Computed properties of Li7P (Fm-3m)

Li7P was modelled from Cu7P (Fm-3m) by replacing Cu by Li.

How was it computed?
The geometry is from r2SCAN (our DFT code, 500 eV cutoff) under symmetry constraints. Single-point runs followed with RPA@r2SCAN (VASP). Values from PBEsol (our DFT code) and the machine-learned potential PET-MAD-S 1.6 follow a separate relaxation.

Computing times, on virtual CPUs of a shared AMD EPYC server
Method | k-points | One run
r2SCAN (our DFT code) | 9×9×9 | 17 s on 1 CPU
r2SCAN (GPAW) | 9×9×9 | not given
PBEsol (our DFT code) | 9×9×9 | 8.9 s on 1 CPU
MN15-L (VASP) | 9×9×9 | not given
MS2 (GPAW) | 9×9×9 | not given
HSE06 (our DFT code) | 7×7×7 | 16 s on 4 CPUs
HSE12 (our DFT code) | 7×7×7 | 28 s on 4 CPUs
RPA@r2SCAN (VASP) | n/a | not given
PET-MAD-S 1.6 | n/a | under 1 s on 1 CPU
One run is the wall time to compute the 8-atom cell from scratch, at fixed geometry with those k-points, plus any analysis of its bands, orbitals and charges, which differs between methods. The RPA's time for a cell covers about twenty starts of its program, on the primitive cell and several k-meshes, which count as one run.

A machine-learned potential finds that this structure, once disturbed, distorts and gains at least 146 meV per atom. The formation energy's elemental references include orthorhombic P. The RPA's numerical error is about 5 meV per atom in a crystal with a clear gap and 15 in one without, or at times three times that, so it doesn't resolve smaller differences. The density of states is a broadened average over interpolated bands, and can be 20% or more from the value at the Fermi level itself.

Where are the atoms?
Cubic, Fm-3m (No. 225), with a = 8.088 Å
P 4b (0, 0, 1/2)
Li 4a (0, 0, 0), 24d (0, 1/4, 1/4)

What does the calculation predict?
Property | r2SCAN | PBEsol | RPA@r2SCAN | PET-MAD-S 1.6
Formation energy (eV/atom) | −0.127 | −0.130 | −0.127 | −0.134
Volume per atom (Å³) | 16.53 | 16.05 | n/a | 16.94
Bulk modulus (GPa) | n/a | 22 | n/a | 27
Density of states at E_F (states/eV per atom) | 0.37 | 0.39 | n/a | n/a
Shear modulus (GPa) | n/a | 8 | n/a | 14
Highest phonon at Γ (cm⁻¹) | n/a | 443 | n/a | 420

It has no band gap in r2SCAN, and the states at the Fermi level are mainly Li s and Li p. It has none in HSE06 or HSE12 either.

What is known of its stability?
At 0 K, PBEsol finds it unstable, with imaginary vibration at the zone centre (down to 66i cm⁻¹).